Relaxed structures: AgF2

In a sheet of AgF2, every Ag atom was replaced by Na, Cu or Au. Each began in the structure of AgF2, and the atoms and the in-plane lattice relaxed within its symmetry.

A sheet of AgF2, relaxed in r2SCAN (VASP) (doubtful):
6
Lattice="3.8113 0 0 0 5.9387 0 0 0 14.4147" pbc="T T F"
F 2.299 1.13 6.305
F 3.418 4.099 6.305
Ag 0 0 7.207
Ag 1.906 2.969 7.207
F 0.393 1.84 8.11
F 1.513 4.809 8.11

A sheet of NaF2, unstable to distortion according to a learned potential, relaxed in r2SCAN (VASP):
6
Lattice="4.1027 0 0 0 7.6435 0 0 0 15.1126" pbc="T T F"
Na 0 0 7.556
F 1.026 1.911 7.556
F 3.077 1.911 7.556
Na 2.051 3.822 7.556
F 1.026 5.733 7.556
F 3.077 5.733 7.556

A sheet of AuF2, relaxed in r2SCAN (VASP) (doubtful):
6
Lattice="4.4029 0 0 0 6.0723 0 0 0 14.8217" pbc="T T F"
F 2.897 1.221 6.642
F 3.708 4.257 6.642
Au 0 0 7.411
Au 2.201 3.036 7.411
F 0.695 1.815 8.179
F 1.506 4.851 8.179

A sheet of AuF2, relaxed in PBEsol (GPAW) (doubtful: it relaxed to a cell whose proportions differ from the given one's by over 8%):
6
Lattice="4.7893 0 0 0 6.018 0 0 0 14.8217" pbc="T T F"
F 3.277 1.252 6.692
F 3.907 4.261 6.692
Au 0 0 7.411
Au 2.395 3.009 7.411
F 0.882 1.757 8.13
F 1.513 4.766 8.13

A sheet of CuF2, held on the lattice of AgF2, spin-polarized, relaxed in r2SCAN (VASP):
6
Lattice="3.814 0 0 0 5.9372 0 0 0 14.4147" pbc="T T F"
F 2.863 1.486 6.385
F 2.858 4.455 6.385
Cu 0 0 7.207
Cu 1.907 2.969 7.207
F 0.956 1.483 8.03
F 0.951 4.451 8.03
